Relaxed structures: Ti6PtAu

One point defect at a time was put into Ti6PtAu: Ti vacancy; Au vacancy; Ti-on-Au antisite. The perfect cell has 32 atoms. Its lattice was held, and the atoms relaxed.

A neutral Ti vacancy in Ti6PtAu (Pm-3), 32-atom cell, relaxed in r2SCAN:
{"group": "Imm2", "cell": {"a": 10.105, "b": 10.105, "c": 10.105}, "sites": [["Au", "4d", 0, 0.2459, 0.5036], ["Au", "4d", 0, 0.2519, 0.996], ["Pt", "4c", 0.2455, 0, 0.2454], ["Pt", "4c", 0.2465, 0.5, 0.2521], ["Ti", "2a", 0, 0, 0.1019], ["Ti", "2a", 0, 0, 0.3756], ["Ti", "2a", 0, 0, 0.6642], ["Ti", "2b", 0, 0.5, 0.1286], ["Ti", "2b", 0, 0.5, 0.3783], ["Ti", "2b", 0, 0.5, 0.6253], ["Ti", "2b", 0, 0.5, 0.8698], ["Ti", "8e", 0.1243, 0.244, 0.2484], ["Ti", "8e", 0.1307, 0.2548, 0.7507], ["Ti", "8e", 0.2456, 0.1212, 0.5013], ["Ti", "8e", 0.2475, 0.3733, 0.4967]]}

A neutral Ti vacancy in Ti6PtAu (Pm-3), 32-atom cell, relaxed in PBEsol:
{"group": "Imm2", "cell": {"a": 10.021, "b": 10.021, "c": 10.021}, "sites": [["Au", "4d", 0, 0.2463, 0.5035], ["Au", "4d", 0, 0.2521, 0.996], ["Pt", "4c", 0.2459, 0, 0.2459], ["Pt", "4c", 0.2463, 0.5, 0.2517], ["Ti", "2a", 0, 0, 0.1014], ["Ti", "2a", 0, 0, 0.3755], ["Ti", "2a", 0, 0, 0.6635], ["Ti", "2b", 0, 0.5, 0.128], ["Ti", "2b", 0, 0.5, 0.3782], ["Ti", "2b", 0, 0.5, 0.6256], ["Ti", "2b", 0, 0.5, 0.8703], ["Ti", "8e", 0.1244, 0.2444, 0.2485], ["Ti", "8e", 0.1302, 0.2541, 0.7507], ["Ti", "8e", 0.2456, 0.1217, 0.501], ["Ti", "8e", 0.248, 0.3736, 0.4972]]}

A neutral Au vacancy in Ti6PtAu (Pm-3), 32-atom cell, relaxed in r2SCAN:
{"group": "Im-3", "cell": {"a": 10.105}, "sites": [["Au", "6b", 0, 0, 0.5], ["Pt", "8c", 0.25, 0.25, 0.25], ["Ti", "24g", 0, 0.2508, 0.3715], ["Ti", "24g", 0, 0.2531, 0.1271]]}

A neutral Au vacancy in Ti6PtAu (Pm-3), 32-atom cell, relaxed in PBEsol:
{"group": "Im-3", "cell": {"a": 10.021}, "sites": [["Au", "6b", 0, 0, 0.5], ["Pt", "8c", 0.25, 0.25, 0.25], ["Ti", "24g", 0, 0.2509, 0.3721], ["Ti", "24g", 0, 0.2523, 0.1267]]}

A neutral Ti-on-Au antisite in Ti6PtAu (Pm-3), 32-atom cell, relaxed in r2SCAN:
{"group": "Im-3", "cell": {"a": 10.105}, "sites": [["Au", "6b", 0, 0, 0.5], ["Pt", "8c", 0.25, 0.25, 0.25], ["Ti", "2a", 0, 0, 0], ["Ti", "24g", 0, 0.25, 0.1298], ["Ti", "24g", 0, 0.2502, 0.375]]}

A neutral Ti-on-Au antisite in Ti6PtAu (Pm-3), 32-atom cell, relaxed in PBEsol:
{"group": "Im-3", "cell": {"a": 10.021}, "sites": [["Au", "6b", 0, 0, 0.5], ["Pt", "8c", 0.25, 0.25, 0.25], ["Ti", "2a", 0, 0, 0], ["Ti", "24g", 0, 0.2497, 0.1292], ["Ti", "24g", 0, 0.2505, 0.3749]]}
